Relaxed structures: HfZrTaSe6

In a sheet of HfZrTaSe6, every Hf atom was replaced by Ti, Mo or Sn. Each began in the structure of HfZrTaSe6, and the atoms and the in-plane lattice relaxed within its symmetry.

A sheet of HfZrTaSe6, relaxed in PBE (VASP):
9
Lattice="6.3678 0 0 -3.1839 5.5147 0 0 0 16.2535" pbc="T T F"
Se -1.019 1.802 6.512
Se 2.133 3.731 6.512
Se -1.114 5.496 6.512
Ta 0 0 8.127
Zr 3.184 1.838 8.127
Hf 0 3.676 8.127
Se 1.019 1.802 9.741
Se -2.133 3.731 9.741
Se 1.114 5.496 9.741

A sheet of TiZrTaSe6, relaxed in PBE (VASP):
9
Lattice="6.2573 0 0 -3.1286 5.419 0 0 0 16.2071" pbc="T T F"
Se -0.972 1.818 6.503
Se 2.04 3.668 6.503
Se -1.068 5.352 6.503
Ta 0 0 8.104
Zr 3.129 1.806 8.104
Ti 0 3.613 8.104
Se 0.972 1.818 9.704
Se -2.04 3.668 9.704
Se 1.068 5.352 9.704

A sheet of MoZrTaSe6, spin-polarized, relaxed in PBE (VASP):
9
Lattice="6.1224 0 0 -3.0612 5.3022 0 0 0 16.2255" pbc="T T F"
Se -0.96 1.775 6.46
Se 2.004 3.584 6.46
Se -1.044 5.246 6.46
Ta 0 0 8.113
Zr 3.061 1.767 8.113
Mo 0 3.535 8.113
Se 0.96 1.775 9.765
Se -2.004 3.584 9.765
Se 1.044 5.246 9.765

A sheet of SnZrTaSe6, relaxed in PBE (VASP):
9
Lattice="6.6334 0 0 -3.3167 5.7447 0 0 0 16.2418" pbc="T T F"
Se 2.093 0.069 6.559
Se 5.527 1.778 6.559
Se 2.33 3.898 6.559
Ta 0 0 8.121
Zr 3.317 1.915 8.121
Sn 0 3.83 8.121
Se 4.541 0.069 9.683
Se 1.106 1.778 9.683
Se 4.303 3.898 9.683

A sheet of TiZrTaSe6, held on the lattice of HfZrTaSe6, relaxed in PBE (VASP):
9
Lattice="6.3679 0 0 -3.1839 5.5148 0 0 0 16.2535" pbc="T T F"
Se -0.987 1.845 6.553
Se 2.08 3.737 6.553
Se -1.092 5.447 6.553
Ta 0 0 8.127
Zr 3.184 1.838 8.127
Ti 0 3.677 8.127
Se 0.987 1.845 9.7
Se -2.08 3.737 9.7
Se 1.092 5.447 9.7
